Relaxed structures: TaW3S4Se4

Biaxial strain was applied to TaW3S4Se4 in the (010) plane. Positive strain is tensile. Indices refer to the conventional cell of the ordered crystal (Imm2). The atoms and the rest of the lattice relaxed, so that the only stress is the imposed one.

TaW3S4Se4 (Imm2), relaxed in rVV10:
{"group": "Imm2", "cell": {"a": 3.322, "b": 25.641, "c": 5.748}, "sites": [["S", "4d", 0, 0.1907, 0.3421], ["S", "4d", 0, 0.4383, 0.6633], ["Se", "4d", 0, 0.0667, 0.6525], ["Se", "4d", 0, 0.3175, 0.3422], ["Ta", "2b", 0, 0.5, 0.3344], ["W", "2a", 0, 0, 0.3147], ["W", "4d", 0, 0.2499, 0.6754]]}

TaW3S4Se4 (Imm2), relaxed in HSE06+D3(BJ):
{"group": "Imm2", "cell": {"a": 3.219, "b": 24.396, "c": 5.569}, "sites": [["S", "4d", 0, 0.1882, 0.6616], ["S", "4d", 0, 0.4358, 0.3325], ["Se", "4d", 0, 0.0686, 0.3446], ["Se", "4d", 0, 0.3193, 0.6616], ["Ta", "2b", 0, 0.5, 0.6605], ["W", "2a", 0, 0, 0.6823], ["W", "4d", 0, 0.2499, 0.3283]]}

TaW3S4Se4 (Imm2), -0.8% biaxial strain in the (010) plane, relaxed in r2SCAN+D3(BJ):
{"group": "Imm2", "cell": {"a": 3.247, "b": 25.476, "c": 5.618}, "sites": [["S", "4d", 0, 0.1908, 0.6602], ["S", "4d", 0, 0.4386, 0.3346], ["Se", "4d", 0, 0.0663, 0.3452], ["Se", "4d", 0, 0.3169, 0.66], ["Ta", "2b", 0, 0.5, 0.6639], ["W", "2a", 0, 0, 0.6827], ["W", "4d", 0, 0.2499, 0.3268]]}

TaW3S4Se4 (Imm2), -0.8% biaxial strain in the (010) plane, relaxed in rVV10:
{"group": "Imm2", "cell": {"a": 3.295, "b": 25.724, "c": 5.702}, "sites": [["S", "4d", 0, 0.1905, 0.3426], ["S", "4d", 0, 0.4383, 0.6624], ["Se", "4d", 0, 0.067, 0.6522], ["Se", "4d", 0, 0.3176, 0.3429], ["Ta", "2b", 0, 0.5, 0.3322], ["W", "2a", 0, 0, 0.3153], ["W", "4d", 0, 0.2499, 0.676]]}

TaW3S4Se4 (Imm2), -0.8% biaxial strain in the (010) plane, relaxed in HSE06+D3(BJ):
{"group": "Imm2", "cell": {"a": 3.193, "b": 24.454, "c": 5.526}, "sites": [["S", "4d", 0, 0.188, 0.6615], ["S", "4d", 0, 0.4357, 0.3329], ["Se", "4d", 0, 0.069, 0.3444], ["Se", "4d", 0, 0.3195, 0.6613], ["Ta", "2b", 0, 0.5, 0.6616], ["W", "2a", 0, 0, 0.6818], ["W", "4d", 0, 0.2499, 0.3281]]}

TaW3S4Se4 (Imm2), -1.6% biaxial strain in the (010) plane, relaxed in r2SCAN+D3(BJ):
{"group": "Imm2", "cell": {"a": 3.221, "b": 25.558, "c": 5.573}, "sites": [["S", "4d", 0, 0.1906, 0.3397], ["S", "4d", 0, 0.4386, 0.6651], ["Se", "4d", 0, 0.0666, 0.6551], ["Se", "4d", 0, 0.317, 0.3401], ["Ta", "2b", 0, 0.5, 0.3348], ["W", "2a", 0, 0, 0.3184], ["W", "4d", 0, 0.2499, 0.6733]]}

TaW3S4Se4 (Imm2), -1.6% biaxial strain in the (010) plane, relaxed in rVV10:
{"group": "Imm2", "cell": {"a": 3.269, "b": 25.84, "c": 5.656}, "sites": [["S", "4d", 0, 0.1904, 0.3433], ["S", "4d", 0, 0.4387, 0.6611], ["Se", "4d", 0, 0.0676, 0.6522], ["Se", "4d", 0, 0.3177, 0.3438], ["Ta", "2b", 0, 0.5, 0.3277], ["W", "2a", 0, 0, 0.3179], ["W", "4d", 0, 0.2499, 0.6768]]}

TaW3S4Se4 (Imm2), -1.6% biaxial strain in the (010) plane, relaxed in HSE06+D3(BJ):
{"group": "Imm2", "cell": {"a": 3.167, "b": 24.509, "c": 5.481}, "sites": [["S", "4d", 0, 0.1878, 0.3386], ["S", "4d", 0, 0.4356, 0.6666], ["Se", "4d", 0, 0.0693, 0.6557], ["Se", "4d", 0, 0.3197, 0.339], ["Ta", "2b", 0, 0.5, 0.3372], ["W", "2a", 0, 0, 0.3189], ["W", "4d", 0, 0.2499, 0.6721]]}

TaW3S4Se4 (Imm2), -2.4% biaxial strain in the (010) plane, relaxed in r2SCAN+D3(BJ):
{"group": "Imm2", "cell": {"a": 3.195, "b": 25.667, "c": 5.527}, "sites": [["S", "4d", 0, 0.1905, 0.3418], ["S", "4d", 0, 0.4393, 0.6619], ["Se", "4d", 0, 0.0676, 0.6543], ["Se", "4d", 0, 0.3171, 0.3424], ["Ta", "2b", 0, 0.5, 0.3253], ["W", "2a", 0, 0, 0.323], ["W", "4d", 0, 0.2499, 0.6754]]}

TaW3S4Se4 (Imm2), -2.4% biaxial strain in the (010) plane, relaxed in rVV10:
{"group": "Imm2", "cell": {"a": 3.242, "b": 25.956, "c": 5.61}, "sites": [["S", "4d", 0, 0.1903, 0.3441], ["S", "4d", 0, 0.4389, 0.6596], ["Se", "4d", 0, 0.0682, 0.6519], ["Se", "4d", 0, 0.3178, 0.3448], ["Ta", "2b", 0, 0.5, 0.3236], ["W", "2a", 0, 0, 0.32], ["W", "4d", 0, 0.2499, 0.6777]]}

TaW3S4Se4 (Imm2), -2.4% biaxial strain in the (010) plane, relaxed in HSE06+D3(BJ):
{"group": "Imm2", "cell": {"a": 3.142, "b": 24.647, "c": 5.437}, "sites": [["S", "4d", 0, 0.1877, 0.6584], ["S", "4d", 0, 0.437, 0.3384], ["Se", "4d", 0, 0.0709, 0.3455], ["Se", "4d", 0, 0.3197, 0.6575], ["Ta", "2b", 0, 0.5, 0.6788], ["W", "2a", 0, 0, 0.6723], ["W", "4d", 0, 0.2499, 0.3247]]}

TaW3S4Se4 (Imm2), -2.4% biaxial strain in the (010) plane, other dimensions held, relaxed in r2SCAN+D3(BJ):
{"group": "Imm2", "cell": {"a": 3.195, "b": 25.408, "c": 5.527}, "sites": [["S", "4d", 0, 0.1899, 0.3415], ["S", "4d", 0, 0.4385, 0.6625], ["Se", "4d", 0, 0.068, 0.6543], ["Se", "4d", 0, 0.3177, 0.3421], ["Ta", "2b", 0, 0.5, 0.3271], ["W", "2a", 0, 0, 0.3218], ["W", "4d", 0, 0.2499, 0.6751]]}

TaW3S4Se4 (Imm2), -2.4% biaxial strain in the (010) plane, other dimensions held, relaxed in rVV10:
{"group": "Imm2", "cell": {"a": 3.242, "b": 25.64, "c": 5.61}, "sites": [["S", "4d", 0, 0.1896, 0.3436], ["S", "4d", 0, 0.4381, 0.6603], ["Se", "4d", 0, 0.0688, 0.6522], ["Se", "4d", 0, 0.3185, 0.3444], ["Ta", "2b", 0, 0.5, 0.325], ["W", "2a", 0, 0, 0.3197], ["W", "4d", 0, 0.2499, 0.6772]]}

TaW3S4Se4 (Imm2), -2.4% biaxial strain in the (010) plane, other dimensions held, relaxed in HSE06+D3(BJ):
{"group": "Imm2", "cell": {"a": 3.142, "b": 24.399, "c": 5.437}, "sites": [["S", "4d", 0, 0.1871, 0.6587], ["S", "4d", 0, 0.4364, 0.3379], ["Se", "4d", 0, 0.0714, 0.3453], ["Se", "4d", 0, 0.3202, 0.6578], ["Ta", "2b", 0, 0.5, 0.6777], ["W", "2a", 0, 0, 0.6726], ["W", "4d", 0, 0.2499, 0.325]]}
